Relaxed structures: BaSnO3

In BaSnO3, one Ba atom in 7 was replaced by K, Rb or Sr. All runs used one cell of 35 atoms, in which the atoms and the lattice relaxed.

K substituting for Ba in BaSnO3 (Pm-3m), 1 in 7, relaxed in PBEsol (VASP):
{"group": "R-3", "cell": {"a": 15.462, "c": 7.156}, "sites": [["Ba", "18f", 0.0471, 0.8099, 0.6678], ["K", "3a", 0, 0, 0], ["O", "9e", 0, 0.5, 0], ["O", "18f", 0.0241, 0.9032, 0.3388], ["O", "18f", 0.0242, 0.4042, 0.331], ["O", "18f", 0.0732, 0.2189, 0.9993], ["Sn", "3b", 0, 0, 0.5], ["Sn", "18f", 0.0473, 0.8104, 0.1662]]}

Sr substituting for Ba in BaSnO3 (Pm-3m), 1 in 7, relaxed in PBEsol (VASP):
{"group": "R-3", "cell": {"a": 15.432, "c": 7.145}, "sites": [["Ba", "18f", 0.0473, 0.8099, 0.6675], ["O", "9e", 0, 0.5, 0], ["O", "18f", 0.0235, 0.4052, 0.3351], ["O", "18f", 0.0235, 0.9058, 0.3303], ["O", "18f", 0.0702, 0.211, 0.0005], ["Sn", "3b", 0, 0, 0.5], ["Sn", "18f", 0.0475, 0.81, 0.1662], ["Sr", "3a", 0, 0, 0]]}
